Crystal record: PbHgSSe (P3m1)

PbHgSSe was modelled from PbCdSSe (P3m1; itself made from CdS by substitution) by replacing Cd by Hg.

How was it computed?
GPAW relaxed the cell in PBEsol, with GPAW's PBE PAW data sets, plane waves to 550 eV, Gaussian smearing of 0.02 eV. That geometry also served for the hybrid HSE06@PBE (GPAW). A copy was also relaxed with the machine-learned potential PET-MAD-S 1.6.

Computing times, on virtual CPUs of a shared server
Method | k-points | One run
PBEsol (GPAW) | 8×8×4 | 54 s on 2 CPUs
LAK (VASP) | 8×8×4 | not given
HSE06@PBE (GPAW) | 5×5×2 | 80 s on 2 CPUs
PET-MAD-S 1.6 | n/a | under 1 s on 1 CPU
One run is the wall time to compute the 4-atom cell from scratch, at fixed geometry with those k-points, plus any analysis of its bands, orbitals and charges, which differs between methods.

A machine-learned potential finds that this structure, once disturbed, distorts and gains at least 47 meV per atom. The HSE06@PBE k-mesh misses a band edge, which was reached by a step of 0.16 eV along the PBEsol bands. Spin-orbit coupling is left out of the properties listed below, though the crystal holds Hg and Pb. The formation energy's elemental references include the S8 molecule.

Where are the atoms?
data_PbHgSSe
_symmetry_space_group_name_H-M 'P3m1'
_symmetry_Int_Tables_number 156
_cell_length_a 4.346
_cell_length_b 4.346
_cell_length_c 7.76
_cell_angle_alpha 90
_cell_angle_beta 90
_cell_angle_gamma 120
loop_
_atom_site_label
_atom_site_fract_x
_atom_site_fract_y
_atom_site_fract_z
S1 0.3333 0.6667 0.8454
Se1 0 0 0.4003
Hg1 0.3333 0.6667 0.5109
Pb1 0 0 0.9974

What is known of its stability?
At 0 K, PET-MAD-S 1.6 finds it unstable against strain.

What does the calculation predict?
Property | PBEsol | HSE06@PBE | PET-MAD-S 1.6
Band gap (eV) | 0.31 | 0.95 | n/a
Formation energy (eV/atom) | −0.248 | n/a | −0.351
Volume per atom (Å³) | 31.73 | n/a | 32.78
Harmonic-mean electron mass (m_e) | 0.106 | n/a | n/a

In PBEsol the gap is indirect; the valence edge is mainly S p and Se p.